Cubic Zr6CdIn from first principles

Zr6CdIn was derived from Zr3In (Pm-3n) by making a 1 + 1 superlattice of In and Cd (111) planes.

How was it computed?
We optimised the atoms and lattice with plane-wave r2SCAN in VASP, keeping the symmetry. We then ran the hybrid HSE06 (VASP) on the result. For comparison we relaxed it with PBEsol (Quantum ESPRESSO) and the machine-learned potential PET-OMAD-S.

Computing times, on virtual CPUs of a shared Intel Xeon server
Method | k-points | One run
r2SCAN (VASP) | 7×7×7 | not given
r2SCAN (GPAW) | 7×7×7 | 2.6 min on 8 CPUs
PBEsol (Quantum ESPRESSO) | 7×7×7 | not given
v2-sregTM (VASP) | 7×7×7 | not given
revTPSS (VASP) | 7×7×7 | not given
HSE06 (VASP) | 6×6×6 | not given
HSE12 (VASP) | 6×6×6 | not given
PET-OMAD-S | n/a | under 1 s on 1 CPU
One run is the wall time to compute the 8-atom cell from scratch, at fixed geometry with those k-points, plus any analysis of its bands, orbitals and charges, which differs between methods. HSE06 (VASP) takes its exact exchange from every second k-point along each axis. HSE12 (VASP) takes its exact exchange from every second k-point along each axis.

HSE06 tends to make a metal's bands too wide and its moments too large, so a GGA is often nearer to measurement. The density of states is a broadened average over interpolated bands, and can be 20% or more from the value at the Fermi level itself. A review of the runs doubts the density of states, as the average over energy may be far from the value at the Fermi level itself, and can even change the other way.

Where are the atoms?
data_Zr6CdIn
_symmetry_space_group_name_H-M 'Pm-3'
_symmetry_Int_Tables_number 200
_cell_length_a 5.628
_cell_length_b 5.628
_cell_length_c 5.628
_cell_angle_alpha 90
_cell_angle_beta 90
_cell_angle_gamma 90
loop_
_atom_site_label
_atom_site_fract_x
_atom_site_fract_y
_atom_site_fract_z
Zr1 0 0.5 0.2489
Cd1 0 0 0
In1 0.5 0.5 0.5

What is known of its stability?
At 0 K, PET-OMAD-S finds no imaginary vibration in a supercell of 64 atoms.

What does the calculation predict?
Formation energy (eV/atom): r2SCAN gives −0.205, PBEsol gives −0.216, PET-OMAD-S gives −0.183
Volume per atom (Å³): r2SCAN gives 22.29, PBEsol gives 21.39, PET-OMAD-S gives 21.45
Bulk modulus (GPa): PET-OMAD-S gives 97
Density of states within 0.4 eV of E_F (states/eV per atom): r2SCAN gives 0.88, HSE06 gives 0.63, PBEsol gives 0.93

It has no band gap in r2SCAN, and the states at the Fermi level are mainly Zr d. It has none in HSE06 or HSE12 either.